Relaxed structures: InSb

In InSb, one In atom in 16 was replaced by Ti or Ge. All runs used one cell of 32 atoms, in which the atoms and the lattice relaxed.

Ti substituting for In in InSb (F-43m), 1 in 16, spin-polarized, relaxed in r2SCAN (VASP):
{"group": "I-43m", "cell": {"a": 13.079}, "sites": [["In", "6b", 0, 0, 0.5], ["In", "24g", 0.0012, 0.2493, 0.2493], ["Sb", "8c", 0.1208, 0.1208, 0.1208], ["Sb", "24g", 0.1251, 0.1251, 0.6255], ["Ti", "2a", 0, 0, 0]]}

Ti substituting for In in InSb (F-43m), 1 in 16, spin-polarized, relaxed in PBEsol (VASP):
{"group": "I-43m", "cell": {"a": 13.016}, "sites": [["In", "6b", 0, 0, 0.5], ["In", "24g", 0.0009, 0.2491, 0.2491], ["Sb", "8c", 0.1196, 0.1196, 0.1196], ["Sb", "24g", 0.1252, 0.1252, 0.6255], ["Ti", "2a", 0, 0, 0]]}

Ti substituting for In in InSb (F-43m), 1 in 16, spin-polarized, relaxed in BEEF-vdW (VASP):
{"group": "I-43m", "cell": {"a": 13.348}, "sites": [["In", "6b", 0, 0, 0.5], ["In", "24g", 0.0007, 0.2489, 0.2489], ["Sb", "8c", 0.1192, 0.1192, 0.1192], ["Sb", "24g", 0.1253, 0.3746, 0.3746], ["Ti", "2a", 0, 0, 0]]}

Ti substituting for In in InSb (F-43m), 1 in 16, spin-polarized, relaxed in WC (SIESTA):
{"group": "I-43m", "cell": {"a": 13.062}, "sites": [["In", "6b", 0, 0, 0.5], ["In", "24g", 0.0009, 0.2491, 0.2491], ["Sb", "8c", 0.1197, 0.1197, 0.1197], ["Sb", "24g", 0.1252, 0.1252, 0.6255], ["Ti", "2a", 0, 0, 0]]}

Ge substituting for In in InSb (F-43m), 1 in 16, relaxed in r2SCAN (VASP):
{"group": "I-43m", "cell": {"a": 13.105}, "sites": [["Ge", "2a", 0, 0, 0], ["In", "6b", 0, 0, 0.5], ["In", "24g", 0.0025, 0.2483, 0.7517], ["Sb", "8c", 0.1197, 0.1197, 0.1197], ["Sb", "24g", 0.1238, 0.3736, 0.3736]]}

Ge substituting for In in InSb (F-43m), 1 in 16, relaxed in PBEsol (VASP):
{"group": "I-43m", "cell": {"a": 13.031}, "sites": [["Ge", "2a", 0, 0, 0], ["In", "6b", 0, 0, 0.5], ["In", "24g", 0.0026, 0.2483, 0.7517], ["Sb", "8c", 0.1199, 0.1199, 0.1199], ["Sb", "24g", 0.1236, 0.3736, 0.3736]]}

Ge substituting for In in InSb (F-43m), 1 in 16, relaxed in BEEF-vdW (VASP):
{"group": "I-43m", "cell": {"a": 13.362}, "sites": [["Ge", "2a", 0, 0, 0], ["In", "6b", 0, 0, 0.5], ["In", "24g", 0.0029, 0.2482, 0.7518], ["Sb", "8c", 0.1196, 0.1196, 0.1196], ["Sb", "24g", 0.1236, 0.3735, 0.3735]]}

Ge substituting for In in InSb (F-43m), 1 in 16, relaxed in WC (SIESTA):
{"group": "I-43m", "cell": {"a": 13.078}, "sites": [["Ge", "2a", 0, 0, 0], ["In", "6b", 0, 0, 0.5], ["In", "24g", 0.0026, 0.2484, 0.7516], ["Sb", "8c", 0.1203, 0.1203, 0.1203], ["Sb", "24g", 0.1236, 0.3736, 0.3736]]}
